Relaxed structures: InGa5P4As2

In InGa5P4As2, one As atom in 4 (next to 2 Ga and 2 In) was replaced by Se or Te. All runs used one cell of 24 atoms, in which the atoms and the lattice relaxed.

InGa5P4As2 (Pm), relaxed in r2SCAN:
{"group": "Pm", "cell": {"a": 6.868, "b": 3.951, "c": 9.689, "beta": 90.05}, "sites": [["As", "1a", 0.0014, 0, 0.7325], ["As", "1b", 0.816, 0.5, 0.0979], ["Ga", "1a", 0.3374, 0, 0.3306], ["Ga", "1a", 0.6559, 0, 0.6671], ["Ga", "1b", 0.1778, 0.5, 0.654], ["Ga", "1b", 0.494, 0.5, 0.9984], ["Ga", "1b", 0.8301, 0.5, 0.3487], ["In", "1a", 0.0067, 0, 0.0002], ["P", "1a", 0.3497, 0, 0.0861], ["P", "1a", 0.6615, 0, 0.4237], ["P", "1b", 0.1714, 0.5, 0.4094], ["P", "1b", 0.498, 0.5, 0.7513]]}

InGa5P4As2 (Pm), relaxed in PBEsol:
{"group": "Pm", "cell": {"a": 6.849, "b": 3.941, "c": 9.661, "beta": 90.04}, "sites": [["As", "1a", 0.0012, 0, 0.7324], ["As", "1b", 0.8159, 0.5, 0.0981], ["Ga", "1a", 0.3375, 0, 0.3305], ["Ga", "1a", 0.6554, 0, 0.6673], ["Ga", "1b", 0.1782, 0.5, 0.6539], ["Ga", "1b", 0.4935, 0.5, 0.998], ["Ga", "1b", 0.8304, 0.5, 0.3494], ["In", "1a", 0.007, 0, 0.0003], ["P", "1a", 0.3499, 0, 0.086], ["P", "1a", 0.6614, 0, 0.4238], ["P", "1b", 0.1717, 0.5, 0.4091], ["P", "1b", 0.4979, 0.5, 0.7513]]}

Se substituting for As (next to 2 Ga and 2 In) in InGa5P4As2 (Pm), 1 in 4, relaxed in r2SCAN:
24
Lattice="0 -7.8928 0 6.9247 -3.9464 0.0179 0.0253 3.9464 9.7263" pbc="T T T"
Ga 3.589 -9.866 0.079
In 6.828 -7.961 0.06
Ga 3.492 -5.92 0.05
In 6.828 -3.878 0.06
P 3.492 -5.92 2.441
P 3.5 -1.973 2.452
As 0.015 -3.939 2.623
As 0.015 -0.008 2.623
Ga 2.4 -7.888 3.249
Ga 2.4 -3.951 3.249
Ga 5.69 -5.92 3.383
Ga 5.707 -1.973 3.39
P 2.365 -3.939 5.614
P 2.365 -0.007 5.614
P 5.746 -5.92 5.757
P 5.745 -1.973 5.766
Ga 1.176 -5.92 6.205
Ga 1.174 -1.973 6.297
Ga 4.595 -3.952 6.501
Ga 4.595 0.006 6.501
As 1.313 -1.973 8.752
Se 1.309 1.973 8.766
P 4.517 -3.934 8.886
P 4.517 -0.012 8.886

Se substituting for As (next to 2 Ga and 2 In) in InGa5P4As2 (Pm), 1 in 4, relaxed in PBEsol:
24
Lattice="0 -7.8781 0 6.8977 -3.9391 0.012 0.017 3.9391 9.7057" pbc="T T T"
Ga 3.481 -5.909 0.049
Ga 3.58 -9.848 0.078
In 6.804 -7.942 0.055
In 6.804 -3.875 0.055
P 3.474 -5.909 2.43
P 3.482 -1.97 2.446
As 0.012 -3.932 2.621
As 0.012 -0.007 2.621
Ga 2.392 -7.874 3.239
Ga 2.392 -3.944 3.239
Ga 5.663 -5.909 3.371
Ga 5.681 -1.97 3.38
P 2.349 -3.931 5.599
P 2.349 -0.008 5.599
P 5.716 -5.909 5.739
P 5.714 -1.97 5.75
Ga 1.167 -5.909 6.193
Ga 1.161 -1.97 6.277
Ga 4.573 -3.945 6.485
Ga 4.573 0.006 6.485
As 1.297 -1.97 8.727
Se 1.3 1.97 8.744
P 4.491 -3.925 8.862
P 4.491 -0.014 8.862

Te substituting for As (next to 2 Ga and 2 In) in InGa5P4As2 (Pm), 1 in 4, relaxed in r2SCAN:
24
Lattice="0 -7.9375 0 6.972 -3.9688 0.0185 0.0262 3.9688 9.7795" pbc="T T T"
In 6.83 -11.745 0.116
Ga 3.683 -9.922 0.101
In 6.83 -8.099 0.116
Ga 3.522 -5.953 0.053
P 3.523 -5.953 2.453
P 3.536 -1.984 2.469
As 0.014 -3.968 2.674
As 0.014 -0.001 2.674
Ga 2.427 -7.937 3.254
Ga 2.427 -3.97 3.254
Ga 5.727 -5.953 3.41
Ga 5.737 -1.984 3.431
P 2.395 -3.948 5.621
P 2.395 -0.021 5.621
P 5.789 -5.953 5.79
P 5.762 -1.984 5.794
Ga 1.179 -5.953 6.097
Ga 1.184 -1.984 6.332
Ga 4.625 -3.981 6.535
Ga 4.625 0.012 6.535
As 1.338 -1.984 8.801
Te 1.29 1.984 8.798
P 4.551 -3.954 8.933
P 4.551 -0.014 8.933

Te substituting for As (next to 2 Ga and 2 In) in InGa5P4As2 (Pm), 1 in 4, relaxed in PBEsol:
24
Lattice="0 -7.9149 0 6.9505 -3.9574 0.0191 0.0272 3.9574 9.7477" pbc="T T T"
In 6.809 -11.713 0.115
Ga 3.673 -9.894 0.102
In 6.809 -8.075 0.115
Ga 3.514 -5.936 0.059
P 3.513 -5.936 2.448
P 3.525 -1.979 2.463
As 0.016 -3.957 2.668
As 0.016 -0.001 2.668
Ga 2.423 -7.914 3.243
Ga 2.423 -3.958 3.243
Ga 5.707 -5.936 3.4
Ga 5.717 -1.979 3.42
P 2.388 -3.935 5.604
P 2.388 -0.023 5.604
P 5.77 -5.936 5.774
P 5.74 -1.979 5.78
Ga 1.173 -5.936 6.069
Ga 1.177 -1.979 6.306
Ga 4.611 -3.97 6.517
Ga 4.611 0.012 6.517
As 1.338 -1.979 8.768
Te 1.289 1.979 8.761
P 4.537 -3.941 8.904
P 4.537 -0.016 8.904
